Relaxed structures: RhCo3Ni4Al8

The amount of Cd in RhCo3Ni4Al8 was varied, by putting it in place of one Al atom (site 1 of 4) in cells of 32 and 16 atoms. In each cell the atoms and the lattice relaxed.

RhCo3Ni4Al8 (P4/mmm), relaxed in LDA:
{"group": "P4/mmm", "cell": {"a": 2.844, "c": 22.564}, "sites": [["Al", "2g", 0, 0, 0.0606], ["Al", "2g", 0, 0, 0.185], ["Al", "2g", 0, 0, 0.3065], ["Al", "2g", 0, 0, 0.4315], ["Co", "1c", 0.5, 0.5, 0], ["Co", "2h", 0.5, 0.5, 0.2453], ["Ni", "2h", 0.5, 0.5, 0.1225], ["Ni", "2h", 0.5, 0.5, 0.3691], ["Rh", "1d", 0.5, 0.5, 0.5]]}

Cd substituting for Al (site 1 of 4) in RhCo3Ni4Al8 (P4/mmm), 6.25% Cd, relaxed in LDA:
32
Lattice="0 0 -3.9982 -3.9982 0 0 1.9991 23.1859 1.9991" pbc="T T T"
Co 0 0.2 -1.999
Al -1.999 1.521 -1.999
Ni 0 2.978 -1.999
Al -1.999 4.386 -1.999
Co 0 5.76 -1.999
Al -1.999 7.154 -1.999
Ni 0 8.574 -1.999
Al -1.999 10.01 -1.999
Rh 0 11.574 -1.999
Al -1.999 13.131 -1.999
Ni 0 14.562 -1.999
Al -1.999 15.985 -1.999
Co 0 17.363 -1.999
Al -1.999 18.772 -1.999
Ni 0 20.14 -1.999
Al -1.999 21.821 -1.999
Co -1.999 0.2 0
Al 0 1.521 0
Ni -1.999 2.978 0
Al 0 4.387 0
Co -1.999 5.76 0
Al 0 7.155 0
Ni -1.999 8.574 0
Al 0 10.011 0
Rh -1.999 11.574 0
Al 0 13.132 0
Ni -1.999 14.562 0
Al 0 15.985 0
Co -1.999 17.363 0
Al 0 18.766 0
Ni -1.999 20.14 0
Cd 0 21.752 0

Cd substituting for Al (site 1 of 4) in RhCo3Ni4Al8 (P4/mmm), 12.5% Cd, relaxed in LDA:
16
Lattice="2.0067 0 2.0067 2.0067 0 -2.0067 0 23.3171 0" pbc="T T T"
Co 2.007 0.36 0
Al 0 1.626 0
Ni 2.007 3.09 0
Al 0 4.483 0
Co 2.007 5.85 0
Al 0 7.236 0
Ni 2.007 8.646 0
Al 0 10.067 0
Rh 2.007 11.621 0
Al 0 13.168 0
Ni 2.007 14.584 0
Al 0 15.997 0
Co 2.007 17.366 0
Al 0 18.774 0
Ni 2.007 20.111 0
Cd 0 21.9 0
